HfTaNb5N7 (Cm)

This crystal was derived from TiTaNb5N7 (Cm; itself made from NbN by substitution) by replacing Ti by Hf.

Method
VASP relaxed the cell in PBEsol, with PBE PAW potentials (N, Nb_sv, Hf_pv, Ta_pv), a 520 eV cutoff, Gaussian smearing of 0.1 eV. A copy was also relaxed with the machine-learned potential MACE-MPA-0.

Computing times, on virtual CPUs of a shared server
Method | k-points | One run
PBEsol (VASP) | 11×11×5 | 3.6 min on 12 CPUs
SCAN (VASP) | 11×11×5 | 4.7 min on 16 CPUs
MACE-MPA-0 | n/a | under 1 s on 1 CPU
One run is the wall time to compute the 14-atom cell from scratch, at fixed geometry with those k-points, plus any analysis of its bands, orbitals and charges, which differs between methods.

A machine-learned potential finds that this structure, once disturbed, distorts and gains at least 22 meV per atom. The density of states is a broadened average over interpolated bands, and can be 20% or more from the value at the Fermi level itself.

Properties
Formation energy (eV/atom): PBEsol gives −1.325, MACE-MPA-0 gives −1.096
Volume per atom (Å³): PBEsol gives 10.66, MACE-MPA-0 gives 11.21
Bulk modulus (GPa): MACE-MPA-0 gives 298
Density of states within 0.4 eV of E_F (states/eV per atom): PBEsol gives 0.35

It has no band gap in PBEsol, and the states at the Fermi level are mainly Nb d.

Stability
At 0 K, MACE-MPA-0 finds it unstable, with imaginary vibration in a supercell of 56 atoms (down to 46i cm⁻¹).

Structure
The crystal is monoclinic (Cm). Its primitive cell in POSCAR format:
HfTaNb5N7
1.0
0 -3.1006 0
-6.7755 1.5503 0.0233
2.877 0 -7.1125
N Hf Nb Ta
7 1 5 1
Direct
0.9983 0.9965 0.9918
0.5798 0.1595 0.7357
0.1417 0.2834 0.4217
0.7099 0.4199 0.1547
0.2912 0.5824 0.8496
0.8516 0.7031 0.5602
0.4272 0.8544 0.2895
0.5639 0.1277 0.2103
0.0051 0.0102 0.5184
0.158 0.3159 0.9419
0.7086 0.4172 0.6368
0.8464 0.6928 0.0666
0.4293 0.8586 0.7681
0.2891 0.5783 0.3548